Crystal record: Tl3CrO3 (I-43m)

The starting structure is that of Na3BiO3 (I-43m), with Bi replaced by Cr, and Na replaced by Tl.

Method
VASP relaxed the atoms and the lattice in PBE+U, with PBE PAW potentials (O, Cr_pv, Tl_d), a 520 eV cutoff, Gaussian smearing of 0.05 eV, U = 3.7 eV on Cr d and 3×3×3 k-points along the computed cell's own vectors. r2SCAN was run once at that geometry, with no U, from the same starting spins. Its potential for Cr has the 3p shell in the core. The spins are collinear and spin–orbit coupling is left out, so no moment has an orbital part. An atom's moment is the part within a sphere round it, so the atoms' moments needn't add up to the cell's. In a test, such moments on V to Ni lay typically 0.2 to 0.4 μB from measured ordered moments. In a test, a search of spin orders like the one below ended with antiparallel spins for three in four known antiferromagnets, and with parallel ones for seven in eight ferromagnets.

Computing times, on virtual CPUs of a shared Intel Xeon server
Method | k-points | Work | Runs | Total CPU time
PBE+U (VASP) | 3×3×3 | 1 cell of 28 atoms, relaxed | 7 | 4.7 h
r2SCAN (VASP) | 3×3×3 | 1 cell of 28 atoms, fixed geometry | 1 | 95 min
A total includes any relaxation, mostly from another method's geometry, and further runs for band edges, spin states, other properties or references, whose cells and meshes can differ.

A machine-learned potential finds that the relaxed structure, once disturbed, distorts and gains about 74 meV per atom or more. The atoms moved far, or the cell changed much in shape, as it relaxed. So its bonds may not be those of the starting structure. The PBE+U formation energy is against the pure elements, each relaxed by the same method but with no U on Cr. It includes the fitted corrections of Wang et al. (2021) that the Materials Project uses: −0.687 eV for each O and −1.999 eV for each Cr. In a test on known compounds, such values lay typically 0.05 eV per atom from measured enthalpies, and over 0.18 in one case of ten. It doesn't show whether the crystal is stable against other compounds.

Structure
The crystal is cubic (I-43m). Its 28-atom cell in extended XYZ format, in Å:
28
Lattice="-5.7482 5.7482 5.7482 5.7482 -5.7482 5.7482 5.7482 5.7482 -5.7482" pbc="T T T"
O 1.923 4.091 1.923
O 4.091 1.923 1.923
O 1.923 1.923 4.091
O 1.923 -1.923 7.405
O -1.923 7.405 1.923
O 1.923 7.405 -1.923
O 3.825 -1.657 3.825
O -1.923 1.923 7.405
O 7.405 1.923 -1.923
O 3.825 3.825 -1.657
O -1.657 3.825 3.825
O 7.405 -1.923 1.923
Cr 3.353 -3.353 3.353
Cr 3.353 3.353 -3.353
Cr 2.395 2.395 2.395
Cr -3.353 3.353 3.353
Tl 6.886 1.348 1.348
Tl 1.348 1.348 6.886
Tl 1.348 6.886 1.348
Tl 4.61 -1.348 1.348
Tl 4.61 1.348 -1.348
Tl 1.138 4.4 4.4
Tl 4.4 4.4 1.138
Tl -1.348 1.348 4.61
Tl 1.348 4.61 -1.348
Tl -1.348 4.61 1.348
Tl 4.4 1.138 4.4
Tl 1.348 -1.348 4.61

Spin moments in μB, in the same order of atoms:
PBE+U: 0.05 0.05 0.05 0.05 −0.05 0.05 −0.05 −0.05 −0.05 −0.05 0.05 −0.05 2.89 2.89 −2.89 −2.89 0.00 0.00 0.00 0.00 0.00 0.00 0.00 0.00 0.00 0.00 0.00 0.00
r2SCAN: 0.02 0.02 0.02 0.02 −0.02 0.02 −0.02 −0.02 −0.02 −0.02 0.02 −0.02 2.72 2.72 −2.72 −2.72 0.00 0.00 0.00 0.00 0.00 0.00 0.00 0.00 0.00 0.00 0.00 0.00

Results
Property | Method and value
Net spin moment of the 28-atom cell | PBE+U gives 0.00 μB, r2SCAN gives 0.00 μB
Formation energy | PBE+U gives −1.055 eV/atom
Volume | PBE+U gives 27.13 Å³ per atom

In PBE+U the state given has antiparallel spins that cancel, and a gap at the computed k-points. Its spins started with sizes of 4 μB on Cr. The crystal was first relaxed from a start with parallel spins, and two other patterns of signs were then tried at that geometry. The lower lay 1 meV per atom of Cr below the first state, so it was relaxed in its turn and is the one given. The first had parallel spins, with a net moment of 12.00 μB for this cell. So small a difference leaves the true order open. The relaxation kept the symmetry of the atoms and their starting spins. Any distortions of under 0.02 Å were then averaged out.